Relaxed structures: Cu2CdSnO4

Hydrostatic pressure was applied to Cu2CdSnO4. The atoms and the lattice relaxed at each pressure.

Cu2CdSnO4 (P-3m1), at 4 GPa, spin-polarized, relaxed in PBEsol (VASP):
{"group": "P-3m1", "cell": {"a": 3.346, "c": 11.496}, "sites": [["Cd", "1a", 0, 0, 0], ["Cu", "2d", "1/3", "2/3", 0.2507], ["O", "2d", "1/3", "2/3", 0.0989], ["O", "2d", "1/3", "2/3", 0.4111], ["Sn", "1b", 0, 0, 0.5]]}

Cu2CdSnO4 (P-3m1), at 8 GPa, spin-polarized, relaxed in PBEsol (VASP):
{"group": "P-3m1", "cell": {"a": 3.288, "c": 11.512}, "sites": [["Cd", "1a", 0, 0, 0], ["Cu", "2d", "1/3", "2/3", 0.2507], ["O", "2d", "1/3", "2/3", 0.0998], ["O", "2d", "1/3", "2/3", 0.4103], ["Sn", "1b", 0, 0, 0.5]]}

Cu2CdSnO4 (P-3m1), at 16 GPa, spin-polarized, relaxed in PBEsol (VASP):
{"group": "P-3m1", "cell": {"a": 3.188, "c": 11.574}, "sites": [["Cd", "1a", 0, 0, 0], ["Cu", "2d", "1/3", "2/3", 0.2506], ["O", "2d", "1/3", "2/3", 0.1016], ["O", "2d", "1/3", "2/3", 0.4081], ["Sn", "1b", 0, 0, 0.5]]}
